Relaxed structures: Sr3CaHf4O12

In Sr3CaHf4O12, one Hf atom in 8 (site 1 of 2) was replaced by Zr, Sn or Ta. All runs used one cell of 40 atoms, in which the atoms and the lattice relaxed.

Sr3CaHf4O12 (Pm), relaxed in HSE06:
{"group": "Pm", "cell": {"a": 5.715, "b": 8.123, "c": 5.786, "beta": 90.13}, "sites": [["Ca", "1b", 0.0147, 0.5, 0.0689], ["Hf", "2c", 0.0066, 0.2518, 0.5285], ["Hf", "2c", 0.5076, 0.2524, 0.0262], ["O", "1a", 0.081, 0, 0.5518], ["O", "1a", 0.436, 0, 0.0363], ["O", "1b", 0.6008, 0.5, 0.0129], ["O", "1b", 0.9342, 0.5, 0.4877], ["O", "2c", 0.2128, 0.3005, 0.8204], ["O", "2c", 0.2924, 0.2878, 0.312], ["O", "2c", 0.7158, 0.2152, 0.7367], ["O", "2c", 0.7917, 0.2091, 0.2424], ["Sr", "1a", 0.0002, 0, 0.9994], ["Sr", "1a", 0.5161, 0, 0.4926], ["Sr", "1b", 0.502, 0.5, 0.5567]]}

Sr3CaHf4O12 (Pm), relaxed in B3LYP:
{"group": "Pm", "cell": {"a": 5.757, "b": 8.185, "c": 5.832, "beta": 90.09}, "sites": [["Ca", "1b", 0.0145, 0.5, 0.0687], ["Hf", "2c", 0.0065, 0.2519, 0.5282], ["Hf", "2c", 0.5077, 0.2524, 0.0264], ["O", "1a", 0.0809, 0, 0.5522], ["O", "1a", 0.4357, 0, 0.0369], ["O", "1b", 0.601, 0.5, 0.0127], ["O", "1b", 0.9342, 0.5, 0.487], ["O", "2c", 0.2128, 0.3005, 0.8203], ["O", "2c", 0.2925, 0.288, 0.312], ["O", "2c", 0.7158, 0.2154, 0.7369], ["O", "2c", 0.7918, 0.209, 0.2424], ["Sr", "1a", 0.0004, 0, 0.9987], ["Sr", "1a", 0.5159, 0, 0.4928], ["Sr", "1b", 0.5019, 0.5, 0.5572]]}

Zr substituting for Hf (site 1 of 2) in Sr3CaHf4O12 (Pm), 1 in 8, relaxed in HSE06:
40
Lattice="-5.7086 0.0002 -5.7843 5.7254 0.0003 -5.793 5.7169 -8.1257 -0.004" pbc="T T T"
O 4.544 -6.424 -10.18
O 1.683 -2.343 -9.774
O 5.353 -4.062 -8.756
Sr -2.753 -0.002 -8.726
Hf 5.767 -6.079 -8.522
Hf 0.05 -2.046 -8.519
Sr 2.882 -4.062 -8.358
O 0.476 0 -8.385
O 4.101 -6.382 -7.323
O -1.613 -1.749 -7.309
O 4.105 -1.744 -7.315
O 1.218 -5.676 -6.828
O 6.941 -5.686 -6.83
O 1.228 -2.44 -6.831
Sr 0.011 -0.003 -5.794
O -2.276 -4.064 -5.712
O 3.452 -4.057 -5.721
Zr 2.911 -6.074 -5.639
Hf 8.627 -6.075 -5.643
Hf -2.807 -2.052 -5.634
Hf 2.911 -2.05 -5.64
O -3.222 -0.006 -5.573
O 2.501 0.001 -5.58
Ca 0.088 -4.06 -5.387
Ca 5.814 -4.062 -5.393
O 4.538 -6.432 -4.388
O -1.185 -1.7 -4.384
O 4.53 -1.695 -4.386
O 1.678 -5.782 -3.976
O 7.397 -5.787 -3.985
O 1.676 -2.339 -3.986
O 5.343 -4.063 -2.973
Sr -2.762 0 -2.935
Hf 5.759 -6.079 -2.733
Hf 0.042 -2.045 -2.729
Sr 2.873 -4.061 -2.565
O 0.469 0 -2.592
O 4.092 -6.376 -1.529
O 1.22 -2.444 -1.043
Sr -0.002 -0.001 -0.005

Zr substituting for Hf (site 1 of 2) in Sr3CaHf4O12 (Pm), 1 in 8, relaxed in PBEsol:
40
Lattice="-5.68 0.0002 -5.7624 5.7024 0.0003 -5.7766 5.6911 -8.0885 -0.0068" pbc="T T T"
O 4.532 -6.408 -10.152
O 1.685 -2.347 -9.738
O 5.317 -4.043 -8.738
Sr -2.733 -0.003 -8.712
Hf 5.746 -6.051 -8.495
Hf 0.054 -2.038 -8.49
O 0.495 -0.001 -8.352
Sr 2.872 -4.043 -8.319
O 4.08 -6.368 -7.309
O -1.608 -1.729 -7.289
O 4.084 -1.721 -7.299
O 1.204 -5.63 -6.797
O 6.904 -5.644 -6.802
O 1.218 -2.446 -6.801
Sr 0.01 -0.004 -5.789
O -2.242 -4.046 -5.699
O 3.465 -4.036 -5.714
Zr 2.9 -6.044 -5.622
Hf 8.591 -6.046 -5.629
Hf -2.792 -2.044 -5.614
Hf 2.9 -2.042 -5.624
O 2.479 0.001 -5.561
O -3.222 -0.008 -5.549
Ca 0.096 -4.04 -5.358
Ca 5.799 -4.043 -5.367
O 4.526 -6.421 -4.378
O -1.175 -1.678 -4.371
O 4.514 -1.672 -4.376
O 1.678 -5.741 -3.955
O 7.371 -5.749 -3.969
O 1.675 -2.342 -3.969
O 5.304 -4.044 -2.977
Sr -2.745 0 -2.938
Hf 5.735 -6.051 -2.725
Hf 0.044 -2.036 -2.719
O 0.486 0 -2.576
Sr 2.859 -4.042 -2.543
O 4.067 -6.359 -1.532
O 1.208 -2.45 -1.033
Sr -0.009 -0.001 -0.018

Zr substituting for Hf (site 1 of 2) in Sr3CaHf4O12 (Pm), 1 in 8, relaxed in r2SCAN:
40
Lattice="-5.7112 0.0001 -5.7816 5.7307 0.0003 -5.7929 5.7208 -8.1268 -0.0053" pbc="T T T"
O 4.549 -6.421 -10.179
O 1.683 -2.341 -9.775
O 5.363 -4.062 -8.755
Sr -2.754 -0.004 -8.725
Hf 5.773 -6.08 -8.52
Hf 0.052 -2.048 -8.516
Sr 2.889 -4.061 -8.36
O 0.474 -0.001 -8.387
O 4.105 -6.381 -7.328
O -1.611 -1.755 -7.306
O 4.11 -1.747 -7.314
O 1.213 -5.669 -6.824
O 6.944 -5.686 -6.827
O 1.23 -2.442 -6.829
Sr 0.016 -0.005 -5.791
Sr 5.727 -0.001 -5.796
O -2.277 -4.065 -5.702
O 3.463 -4.053 -5.716
Zr 2.914 -6.073 -5.639
Hf 8.635 -6.075 -5.644
Hf -2.808 -2.054 -5.632
Hf 2.915 -2.051 -5.64
O -3.222 -0.01 -5.58
O 2.512 0.001 -5.591
Ca 0.086 -4.058 -5.383
Ca 5.823 -4.061 -5.391
O 4.545 -6.436 -4.386
O -1.187 -1.704 -4.38
O 4.531 -1.696 -4.383
O 1.679 -5.786 -3.971
O 7.403 -5.794 -3.986
O 1.675 -2.334 -3.988
O 5.35 -4.063 -2.976
Sr -2.765 0 -2.931
Hf 5.764 -6.079 -2.732
Hf 0.043 -2.046 -2.727
Sr 2.877 -4.06 -2.564
O 0.467 0 -2.592
O 4.093 -6.371 -1.531
O 1.221 -2.448 -1.043

Zr substituting for Hf (site 1 of 2) in Sr3CaHf4O12 (Pm), 1 in 8, relaxed in r2SCAN+D3(BJ)-ATM:
40
Lattice="-5.6991 0.0001 -5.7697 5.7195 0.0002 -5.782 5.7092 -8.1102 -0.0059" pbc="T T T"
O 4.543 -6.41 -10.161
O 1.683 -2.339 -9.753
O 5.349 -4.054 -8.739
Sr -2.748 -0.004 -8.71
Hf 5.762 -6.067 -8.503
Hf 0.052 -2.044 -8.499
O 0.478 -0.001 -8.37
Sr 2.883 -4.053 -8.342
O 4.095 -6.371 -7.316
O -1.61 -1.749 -7.294
O 4.1 -1.741 -7.303
O 1.208 -5.654 -6.808
O 6.928 -5.671 -6.811
O 1.225 -2.441 -6.813
Sr 0.016 -0.005 -5.782
O -2.267 -4.057 -5.693
O 3.461 -4.045 -5.708
Zr 2.908 -6.06 -5.628
Hf 8.618 -6.062 -5.634
Hf -2.802 -2.05 -5.621
Hf 2.91 -2.047 -5.63
O -3.218 -0.01 -5.568
O 2.504 0.001 -5.58
Ca 5.812 -4.053 -5.379
Ca 0.088 -4.05 -5.371
O 4.539 -6.425 -4.38
O -1.182 -1.699 -4.373
O 4.524 -1.691 -4.377
O 1.679 -5.771 -3.961
O 7.39 -5.78 -3.976
O 1.675 -2.332 -3.978
O 5.336 -4.055 -2.972
Sr -2.759 0 -2.928
Hf 5.752 -6.067 -2.727
Hf 0.043 -2.042 -2.721
Sr 2.871 -4.052 -2.557
O 0.47 0 -2.586
O 4.083 -6.361 -1.531
O 1.216 -2.446 -1.038
Sr -0.004 -0.001 -0.005

Zr substituting for Hf (site 1 of 2) in Sr3CaHf4O12 (Pm), 1 in 8, relaxed in B3LYP:
40
Lattice="-5.7518 0.0003 -5.8324 5.7662 0.0005 -5.8386 5.7589 -8.1895 -0.0026" pbc="T T T"
O 4.576 -6.476 -10.262
O 1.694 -2.361 -9.853
O 5.39 -4.094 -8.83
Sr -2.776 -0.002 -8.796
Hf 5.807 -6.126 -8.591
Hf 0.048 -2.063 -8.59
Sr 2.901 -4.093 -8.422
O 0.477 0 -8.449
O 4.13 -6.429 -7.381
O -1.626 -1.766 -7.368
O 4.134 -1.759 -7.372
O 1.224 -5.72 -6.883
O 6.99 -5.73 -6.884
O 1.236 -2.459 -6.887
O -2.294 -4.096 -5.757
O 3.478 -4.087 -5.766
Sr 0.011 -0.003 -5.845
Zr 2.931 -6.121 -5.683
Hf 8.69 -6.123 -5.685
Hf -2.829 -2.069 -5.679
Hf 2.932 -2.066 -5.684
O -3.248 -0.007 -5.617
O 2.517 0.001 -5.622
Ca 0.085 -4.091 -5.433
Ca 5.855 -4.093 -5.438
O 4.572 -6.485 -4.422
O -1.194 -1.712 -4.42
O 4.563 -1.706 -4.421
O 1.691 -5.828 -4.006
O 7.452 -5.833 -4.015
O 1.688 -2.358 -4.018
O 5.382 -4.095 -3.001
Sr -2.784 0 -2.958
Hf 5.8 -6.126 -2.755
Hf 0.041 -2.062 -2.753
Sr 2.893 -4.093 -2.581
O 0.472 0 -2.61
O 4.122 -6.424 -1.539
O 1.229 -2.463 -1.052
Sr -0.001 -0.001 -0.009

Sn substituting for Hf (site 1 of 2) in Sr3CaHf4O12 (Pm), 1 in 8, relaxed in HSE06:
40
Lattice="-5.7013 -0.0034 -5.7711 5.7181 -0.0024 -5.7797 5.7089 -8.1111 -0.0084" pbc="T T T"
O 4.521 -6.429 -10.144
O 1.693 -2.33 -9.745
Sr 2.953 -8.112 -8.701
O 5.349 -4.061 -8.747
Hf 5.759 -6.072 -8.507
Hf 0.054 -2.045 -8.499
O 6.181 -8.113 -8.37
Sr 2.876 -4.071 -8.323
O 4.102 -6.359 -7.287
O 4.09 -1.76 -7.303
O -1.615 -1.749 -7.302
O 1.241 -5.691 -6.819
O 6.945 -5.67 -6.833
O 1.219 -2.441 -6.809
Sr 0.018 -8.106 -5.779
Sr 5.706 -8.107 -5.788
O -2.266 -4.055 -5.704
O 3.421 -4.073 -5.693
O 2.505 -8.101 -5.578
Sn 2.904 -6.069 -5.63
Hf 8.615 -6.065 -5.634
Hf -2.799 -2.052 -5.624
Hf 2.902 -2.047 -5.625
O 2.491 -0.005 -5.566
Ca 0.106 -4.059 -5.382
Ca 5.791 -4.066 -5.386
O 4.519 -6.409 -4.384
O -1.178 -1.697 -4.38
O 4.533 -1.708 -4.387
O 1.67 -5.786 -3.996
O 7.375 -5.773 -3.992
O 1.678 -2.334 -3.969
O 5.347 -4.057 -2.953
Sr 2.951 -8.106 -2.949
Hf 5.75 -6.072 -2.733
Hf 0.039 -2.045 -2.723
Sr 2.876 -4.059 -2.58
O 0.459 -0.001 -2.596
O 4.098 -6.37 -1.518
O 1.212 -2.433 -1.033

Sn substituting for Hf (site 1 of 2) in Sr3CaHf4O12 (Pm), 1 in 8, relaxed in PBEsol:
40
Lattice="-5.6754 -0.0036 -5.7516 5.6978 -0.0022 -5.7658 5.6856 -8.0776 -0.0112" pbc="T T T"
O 4.511 -6.417 -10.121
O 1.693 -2.339 -9.714
O 5.316 -4.043 -8.734
Sr -2.737 -0.005 -8.686
Hf 5.741 -6.047 -8.484
Hf 0.058 -2.037 -8.475
Sr 2.868 -4.053 -8.292
O 0.492 -0.003 -8.332
O 4.083 -6.351 -7.283
O -1.611 -1.733 -7.285
O 4.073 -1.735 -7.288
O 1.221 -5.644 -6.792
O 6.911 -5.63 -6.808
O 1.21 -2.443 -6.782
Sr 0 -0.003 -5.777
O -2.236 -4.039 -5.692
O 3.442 -4.049 -5.688
O 2.474 -8.077 -5.557
Sn 2.895 -6.042 -5.616
Hf 8.583 -6.039 -5.622
Hf -2.787 -2.044 -5.606
Hf 2.894 -2.04 -5.612
O 2.471 -0.004 -5.55
Ca 0.108 -4.035 -5.354
Ca 5.789 -4.047 -5.36
O 4.515 -6.406 -4.375
O -1.168 -1.681 -4.369
O 4.518 -1.682 -4.377
O 1.67 -5.744 -3.97
O 7.353 -5.736 -3.978
O 1.678 -2.334 -3.954
Sr 2.943 -8.073 -2.952
O 5.309 -4.04 -2.957
Hf 5.728 -6.046 -2.728
Hf 0.041 -2.037 -2.714
Sr 2.863 -4.038 -2.554
O 0.477 -0.002 -2.582
O 4.075 -6.356 -1.522
O 1.201 -2.442 -1.024
Sr 5.683 -8.069 -0.026

Sn substituting for Hf (site 1 of 2) in Sr3CaHf4O12 (Pm), 1 in 8, relaxed in r2SCAN:
40
Lattice="-5.7041 -0.003 -5.7675 5.7236 -0.002 -5.7788 5.7131 -8.112 -0.0092" pbc="T T T"
O 4.524 -6.427 -10.139
O 1.694 -2.326 -9.743
Sr 2.955 -8.113 -8.697
O 5.36 -4.061 -8.746
Hf 5.766 -6.071 -8.503
Hf 0.055 -2.045 -8.495
O 6.184 -8.114 -8.37
Sr 2.882 -4.069 -8.326
O 4.108 -6.355 -7.287
O -1.615 -1.756 -7.299
O 4.095 -1.764 -7.301
O 1.24 -5.687 -6.816
O 6.951 -5.668 -6.831
O 1.221 -2.441 -6.805
Sr 0.018 -8.107 -5.773
Sr 5.715 -8.11 -5.784
O -2.266 -4.055 -5.692
O 3.428 -4.071 -5.684
O 2.511 -8.104 -5.587
Sn 2.908 -6.068 -5.629
Hf 8.623 -6.064 -5.634
Hf -2.8 -2.053 -5.622
Hf 2.906 -2.048 -5.624
O 2.501 -0.004 -5.577
Ca 0.105 -4.056 -5.378
Ca 5.8 -4.066 -5.383
O 4.523 -6.409 -4.38
O -1.18 -1.702 -4.376
O 4.534 -1.709 -4.384
O 1.67 -5.791 -3.993
O 7.379 -5.779 -3.993
O 1.679 -2.326 -3.969
O 5.356 -4.057 -2.953
Sr 2.952 -8.107 -2.943
Hf 5.754 -6.071 -2.732
Hf 0.04 -2.046 -2.721
Sr 2.88 -4.058 -2.58
O 0.456 -0.001 -2.598
O 4.102 -6.365 -1.518
O 1.212 -2.437 -1.032

Sn substituting for Hf (site 1 of 2) in Sr3CaHf4O12 (Pm), 1 in 8, relaxed in r2SCAN+D3(BJ)-ATM:
40
Lattice="-5.692 -0.003 -5.7555 5.7125 -0.0019 -5.7678 5.7015 -8.0955 -0.0096" pbc="T T T"
O 4.518 -6.416 -10.121
O 1.693 -2.323 -9.722
Sr 2.95 -8.096 -8.683
O 5.346 -4.052 -8.731
Hf 5.755 -6.059 -8.486
Hf 0.056 -2.041 -8.477
O 6.175 -8.097 -8.353
Sr 2.877 -4.061 -8.307
O 4.098 -6.344 -7.274
O 4.085 -1.758 -7.289
O -1.613 -1.749 -7.287
O 1.236 -5.673 -6.8
O 6.935 -5.652 -6.815
O 1.216 -2.44 -6.788
Sr 0.018 -8.09 -5.764
Sr 5.704 -8.093 -5.774
O 3.425 -4.063 -5.674
O -2.256 -4.047 -5.683
O 2.504 -8.088 -5.576
Sn 2.902 -6.056 -5.618
Hf 8.606 -6.051 -5.624
Hf -2.794 -2.048 -5.61
Hf 2.901 -2.044 -5.613
O 2.493 -0.004 -5.566
Ca 5.79 -4.057 -5.371
Ca 0.106 -4.049 -5.366
O 4.516 -6.397 -4.374
O -1.175 -1.696 -4.369
O 4.528 -1.704 -4.378
O 1.669 -5.777 -3.983
O 7.367 -5.765 -3.984
O 1.678 -2.324 -3.959
Sr 2.947 -8.091 -2.94
O 5.342 -4.049 -2.949
Hf 5.743 -6.059 -2.727
Hf 0.041 -2.042 -2.715
Sr 2.875 -4.05 -2.573
O 0.459 -0.001 -2.592
O 4.091 -6.355 -1.518
O 1.207 -2.435 -1.027

Sn substituting for Hf (site 1 of 2) in Sr3CaHf4O12 (Pm), 1 in 8, relaxed in B3LYP:
40
Lattice="-5.7448 -0.0035 -5.8201 5.7594 -0.0026 -5.8264 5.7514 -8.1755 -0.0075" pbc="T T T"
O 4.556 -6.481 -10.23
O 1.703 -2.351 -9.826
Sr 2.972 -8.178 -8.773
O 5.387 -4.093 -8.821
Hf 5.8 -6.12 -8.578
Hf 0.052 -2.063 -8.572
O 6.225 -8.178 -8.437
Sr 2.895 -4.103 -8.389
O 4.129 -6.412 -7.351
O -1.627 -1.765 -7.36
O 4.12 -1.773 -7.361
O 1.242 -5.729 -6.873
O 6.993 -5.717 -6.887
O 1.228 -2.461 -6.867
Sr 0.016 -8.171 -5.831
Sr 5.749 -8.173 -5.841
Sn 2.925 -6.116 -5.675
Hf 8.679 -6.114 -5.678
O -2.285 -4.088 -5.749
O 3.455 -4.104 -5.743
Hf -2.821 -2.07 -5.67
Hf 2.923 -2.063 -5.671
O 2.516 -8.167 -5.619
O 2.508 -0.005 -5.61
Ca 0.103 -4.09 -5.427
Ca 5.835 -4.099 -5.432
O 4.556 -6.467 -4.42
O -1.188 -1.709 -4.415
O 4.564 -1.718 -4.421
O 1.685 -5.827 -4.023
O 7.432 -5.821 -4.021
O 1.689 -2.354 -4.003
Sr 2.971 -8.17 -2.972
O 5.385 -4.09 -2.985
Hf 5.791 -6.119 -2.757
Hf 0.038 -2.062 -2.747
Sr 2.896 -4.09 -2.595
O 0.463 -0.001 -2.612
O 4.127 -6.417 -1.531
O 1.222 -2.454 -1.044

Ta substituting for Hf (site 1 of 2) in Sr3CaHf4O12 (Pm), 1 in 8, spin-polarized, relaxed in HSE06:
40
Lattice="-5.7105 -0.0257 -5.7531 5.7329 -0.0238 -5.767 5.7203 -8.1037 -0.0419" pbc="T T T"
O 4.539 -6.469 -10.146
O 1.71 -2.354 -9.727
Sr 2.954 -8.14 -8.694
O 5.342 -4.088 -8.736
Hf 5.775 -6.099 -8.511
Hf 0.069 -2.072 -8.483
Sr 2.879 -4.122 -8.272
O 0.498 -0.035 -8.347
O 4.141 -6.397 -7.262
O -1.605 -1.778 -7.292
O 4.095 -1.791 -7.287
O 1.234 -5.762 -6.805
O 6.965 -5.685 -6.843
O 1.228 -2.482 -6.791
Sr 0.019 -8.127 -5.798
Sr 5.726 -8.115 -5.81
O 2.53 -8.098 -5.662
O -2.261 -4.075 -5.713
Ta 2.912 -6.086 -5.64
Hf 8.637 -6.08 -5.647
O 3.404 -4.103 -5.631
Hf -2.8 -2.081 -5.622
Hf 2.908 -2.058 -5.611
O 2.495 -0.023 -5.543
Ca 0.108 -4.091 -5.378
Ca 5.801 -4.095 -5.384
O 4.546 -6.364 -4.431
O -1.188 -1.69 -4.378
O 4.544 -1.723 -4.379
O 1.652 -5.774 -4.041
O 7.406 -5.783 -3.996
O 1.674 -2.34 -3.959
Sr 2.962 -8.09 -3.015
O 5.373 -4.064 -2.957
Hf 5.764 -6.077 -2.75
Hf 0.028 -2.058 -2.724
Sr 2.895 -4.061 -2.604
O 0.447 -0.011 -2.6
O 4.092 -6.369 -1.557
O 1.21 -2.432 -1.037

Ta substituting for Hf (site 1 of 2) in Sr3CaHf4O12 (Pm), 1 in 8, spin-polarized, relaxed in PBEsol (doubtful):
40
Lattice="-5.6651 -0.0051 -5.7327 5.6948 -0.0003 -5.7541 5.6766 -8.0831 -0.0145" pbc="T T T"
O 4.514 -6.425 -10.096
O 1.716 -2.3 -9.672
Sr 2.943 -8.082 -8.669
O 5.339 -4.041 -8.735
Hf 5.739 -6.051 -8.467
Hf 0.063 -2.037 -8.447
Sr 2.885 -4.049 -8.282
O 0.471 -0.007 -8.288
O -1.626 -1.752 -7.284
O 4.056 -1.776 -7.285
O 4.074 -6.3 -7.219
O 1.269 -5.708 -6.764
O 6.904 -5.626 -6.795
O 1.197 -2.456 -6.748
Sr 5.684 -8.075 -5.769
O -2.237 -4.042 -5.663
O 2.529 -8.045 -5.578
Ta 2.894 -6.051 -5.6
Hf 8.573 -6.041 -5.614
O 3.364 -4.086 -5.633
Hf -2.778 -2.047 -5.593
Hf 2.891 -2.038 -5.597
O 2.478 -0.004 -5.551
Ca 5.762 -4.033 -5.351
Ca 0.102 -4.04 -5.348
O 4.472 -6.356 -4.387
O -1.152 -1.674 -4.372
O 4.54 -1.712 -4.395
O 1.685 -5.811 -3.996
O 7.349 -5.755 -3.967
O 1.702 -2.309 -3.922
O 5.319 -4.046 -2.949
Sr -2.754 -0.007 -2.92
Hf 5.722 -6.05 -2.723
Hf 0.045 -2.038 -2.713
O 6.134 -8.08 -2.598
Sr 2.865 -4.045 -2.558
O 4.068 -6.349 -1.526
O 1.179 -2.421 -1
Sr 0.012 0 -0.014

Ta substituting for Hf (site 1 of 2) in Sr3CaHf4O12 (Pm), 1 in 8, spin-polarized, relaxed in r2SCAN:
40
Lattice="-5.7122 -0.0253 -5.7457 5.737 -0.0228 -5.7621 5.7227 -8.1064 -0.042" pbc="T T T"
O 4.542 -6.466 -10.133
O 1.713 -2.348 -9.715
O 5.356 -4.088 -8.731
Sr -2.768 -0.037 -8.643
Hf 5.78 -6.099 -8.501
Hf 0.07 -2.072 -8.472
Sr 2.887 -4.118 -8.271
O 0.492 -0.035 -8.339
O 4.139 -6.39 -7.251
O -1.607 -1.786 -7.286
O 4.097 -1.798 -7.283
O 1.236 -5.765 -6.793
O 6.966 -5.683 -6.834
O 1.226 -2.481 -6.779
Sr 0.02 -8.13 -5.79
Sr 5.737 -8.121 -5.799
O 2.539 -8.102 -5.665
O -2.262 -4.076 -5.698
Ta 2.914 -6.087 -5.634
Hf 8.642 -6.079 -5.643
O 3.403 -4.102 -5.618
Hf -2.802 -2.081 -5.615
Hf 2.912 -2.06 -5.606
O 2.508 -0.022 -5.552
Ca 0.103 -4.087 -5.372
Ca 5.805 -4.091 -5.376
O 4.546 -6.36 -4.43
O -1.187 -1.699 -4.374
O 4.549 -1.728 -4.377
O 1.658 -5.786 -4.039
O 7.41 -5.791 -3.993
O 1.679 -2.327 -3.952
Sr 2.96 -8.098 -3.004
O 5.381 -4.065 -2.953
Hf 5.767 -6.078 -2.747
Hf 0.03 -2.06 -2.72
Sr 2.899 -4.06 -2.602
O 0.441 -0.01 -2.603
O 4.092 -6.363 -1.558
O 1.206 -2.435 -1.032

Ta substituting for Hf (site 1 of 2) in Sr3CaHf4O12 (Pm), 1 in 8, spin-polarized, relaxed in r2SCAN+D3(BJ)-ATM:
40
Lattice="-5.7006 -0.0251 -5.734 5.7271 -0.0226 -5.7521 5.712 -8.0888 -0.0426" pbc="T T T"
O 4.537 -6.454 -10.116
O 1.712 -2.345 -9.696
O 5.342 -4.079 -8.717
Sr -2.761 -0.036 -8.629
Hf 5.772 -6.085 -8.486
Hf 0.071 -2.068 -8.455
Sr 2.882 -4.109 -8.255
O 0.496 -0.034 -8.323
O -1.604 -1.779 -7.273
O 4.088 -1.792 -7.272
O 4.131 -6.379 -7.24
O 1.231 -5.748 -6.777
O 6.951 -5.666 -6.819
O 1.223 -2.48 -6.764
Sr 0.02 -8.112 -5.78
Sr 5.727 -8.103 -5.79
O 2.531 -8.084 -5.655
O -2.253 -4.066 -5.688
Ta 2.911 -6.073 -5.624
Hf 8.626 -6.065 -5.634
O 3.403 -4.095 -5.607
Hf -2.796 -2.076 -5.605
Hf 2.907 -2.056 -5.596
O 2.501 -0.022 -5.542
Ca 0.104 -4.079 -5.36
Ca 5.796 -4.081 -5.365
O 4.539 -6.351 -4.422
O -1.183 -1.691 -4.367
O 4.543 -1.722 -4.371
O 1.657 -5.77 -4.029
O 7.399 -5.777 -3.985
O 1.677 -2.326 -3.945
Sr 2.956 -8.08 -3.001
O 5.368 -4.056 -2.95
Hf 5.757 -6.065 -2.742
Hf 0.03 -2.055 -2.715
Sr 2.894 -4.051 -2.595
O 0.445 -0.01 -2.596
O 4.082 -6.352 -1.557
O 1.202 -2.434 -1.028

Ta substituting for Hf (site 1 of 2) in Sr3CaHf4O12 (Pm), 1 in 8, spin-polarized, relaxed in B3LYP:
40
Lattice="-5.7537 -0.0251 -5.8031 5.7735 -0.0233 -5.8144 5.7622 -8.1651 -0.0398" pbc="T T T"
O 4.571 -6.515 -10.231
O 1.718 -2.372 -9.811
O 5.379 -4.117 -8.809
Sr -2.789 -0.036 -8.728
Hf 5.815 -6.143 -8.583
Hf 0.066 -2.089 -8.556
O 0.499 -0.035 -8.418
Sr 2.898 -4.149 -8.345
O 4.168 -6.447 -7.326
O -1.617 -1.789 -7.349
O 4.126 -1.804 -7.344
O 1.242 -5.8 -6.864
O 7.014 -5.729 -6.899
O 1.237 -2.501 -6.85
Sr 5.768 -8.176 -5.861
Sr 0.017 -8.189 -5.849
O -2.279 -4.104 -5.759
O 2.542 -8.157 -5.697
Ta 2.932 -6.131 -5.687
Hf 8.699 -6.126 -5.691
O 3.434 -4.134 -5.685
Hf -2.821 -2.096 -5.667
Hf 2.928 -2.075 -5.656
O 2.513 -0.024 -5.588
Ca 0.109 -4.125 -5.421
Ca 5.844 -4.126 -5.428
O 4.579 -6.416 -4.465
O -1.2 -1.7 -4.412
O 4.574 -1.735 -4.413
O 1.663 -5.81 -4.072
O 7.46 -5.826 -4.029
O 1.684 -2.36 -3.994
Sr 2.981 -8.154 -3.032
O 5.41 -4.095 -2.986
Hf 5.804 -6.123 -2.775
Hf 0.028 -2.074 -2.748
Sr 2.913 -4.092 -2.619
O 0.451 -0.01 -2.617
O 4.122 -6.414 -1.567
O 1.221 -2.451 -1.047
